Relaxed structures: BaSiTe3

In BaSiTe3, every Te atom was replaced by S or Se. Each began in the structure of BaSiTe3, and the atoms and the lattice relaxed within its symmetry.

BaSiTe3 (P-1), relaxed in LDA (GPAW):
{"group": "P-1", "cell": {"a": 5.566, "b": 7.635, "c": 7.888, "alpha": 81.22, "beta": 87.36, "gamma": 89.35}, "sites": [["Ba", "2i", 0.2376, 0.1651, 0.1792], ["Si", "2i", 0.001, 0.6736, 0.3441], ["Te", "2i", 0.2306, 0.6139, 0.6196], ["Te", "2i", 0.2419, 0.6987, 0.0718], ["Te", "2i", 0.2687, 0.0744, 0.6317]]}

BaSiTe3 (P-1), relaxed in r2SCAN+D4 (our DFT code):
{"group": "P-1", "cell": {"a": 5.728, "b": 7.929, "c": 8.138, "alpha": 79.42, "beta": 86.36, "gamma": 88.12}, "sites": [["Ba", "2i", 0.2322, 0.1578, 0.1825], ["Si", "2i", 0.0008, 0.3271, 0.6548], ["Te", "2i", 0.2192, 0.607, 0.6149], ["Te", "2i", 0.2377, 0.7104, 0.0771], ["Te", "2i", 0.2658, 0.0807, 0.6307]]}

BaSiTe3 (P-1), relaxed in MS-PBEl (VASP):
{"group": "P-1", "cell": {"a": 5.939, "b": 8.331, "c": 8.406, "alpha": 76.7, "beta": 85.99, "gamma": 82.66}, "sites": [["Ba", "2i", 0.2172, 0.1863, 0.1339], ["Si", "2i", 0.0044, 0.6508, 0.3262], ["Te", "2i", 0.1964, 0.6127, 0.5974], ["Te", "2i", 0.2298, 0.0732, 0.7435], ["Te", "2i", 0.2745, 0.6151, 0.0914]]}

BaSiTe3 (P-1), relaxed in r2SCANh (our DFT code):
{"group": "P-1", "cell": {"a": 5.806, "b": 8.047, "c": 8.197, "alpha": 78.6, "beta": 85.4, "gamma": 87.52}, "sites": [["Ba", "2i", 0.2284, 0.1495, 0.184], ["Si", "2i", 0.0022, 0.3268, 0.6534], ["Te", "2i", 0.2109, 0.6043, 0.6138], ["Te", "2i", 0.2338, 0.7212, 0.0772], ["Te", "2i", 0.2667, 0.0839, 0.6268]]}

BaSiS3 (C2/m), relaxed in r2SCAN (our DFT code):
{"group": "C2/m", "cell": {"a": 11.009, "b": 9.01, "c": 5.132, "beta": 92.38}, "sites": [["Ba", "4i", 0.1858, 0, 0.7416], ["S", "4i", 0.1022, 0.5, 0.7865], ["S", "8j", 0.1192, 0.2103, 0.231], ["Si", "4g", 0, 0.3367, 0]]}

BaSiS3 (C2/m), relaxed in MS-PBEl (VASP):
{"group": "C2/m", "cell": {"a": 11.336, "b": 9.056, "c": 5.24, "beta": 94.09}, "sites": [["Ba", "4i", 0.1878, 0, 0.7509], ["S", "4i", 0.0971, 0.5, 0.7923], ["S", "8j", 0.1204, 0.2116, 0.2263], ["Si", "4g", 0, 0.3371, 0]]}

BaSiS3 (C2/m), relaxed in r2SCANh (our DFT code):
{"group": "C2/m", "cell": {"a": 11.0, "b": 9.001, "c": 5.13, "beta": 92.4}, "sites": [["Ba", "4i", 0.1856, 0, 0.7416], ["S", "4i", 0.1021, 0.5, 0.7869], ["S", "8j", 0.1191, 0.2106, 0.2308], ["Si", "4g", 0, 0.3369, 0]]}

BaSiSe3 (C2/m), relaxed in LDA (GPAW):
{"group": "C2/m", "cell": {"a": 10.94, "b": 9.309, "c": 5.248, "beta": 92.2}, "sites": [["Ba", "4i", 0.1791, 0, 0.7523], ["Se", "4i", 0.1108, 0.5, 0.7737], ["Se", "8j", 0.127, 0.2055, 0.2445], ["Si", "4g", 0, 0.3352, 0]]}

BaSiSe3 (C2/m), relaxed in r2SCAN+D4 (our DFT code):
{"group": "C2/m", "cell": {"a": 11.337, "b": 9.427, "c": 5.353, "beta": 92.88}, "sites": [["Ba", "4i", 0.1811, 0, 0.7538], ["Se", "4i", 0.1061, 0.5, 0.7797], ["Se", "8j", 0.1241, 0.2079, 0.2403], ["Si", "4g", 0, 0.3361, 0]]}

BaSiSe3 (C2/m), relaxed in MS-PBEl (VASP):
{"group": "C2/m", "cell": {"a": 11.749, "b": 9.499, "c": 5.558, "beta": 95.11}, "sites": [["Ba", "4i", 0.1825, 0, 0.7665], ["Se", "4i", 0.1001, 0.5, 0.7896], ["Se", "8j", 0.1257, 0.2092, 0.2336], ["Si", "4g", 0, 0.3366, 0]]}

BaSiSe3 (C2/m), relaxed in r2SCANh (our DFT code):
{"group": "C2/m", "cell": {"a": 11.442, "b": 9.438, "c": 5.398, "beta": 93.36}, "sites": [["Ba", "4i", 0.1817, 0, 0.7554], ["Se", "4i", 0.1045, 0.5, 0.7828], ["Se", "8j", 0.1239, 0.2085, 0.2381], ["Si", "4g", 0, 0.3364, 0]]}
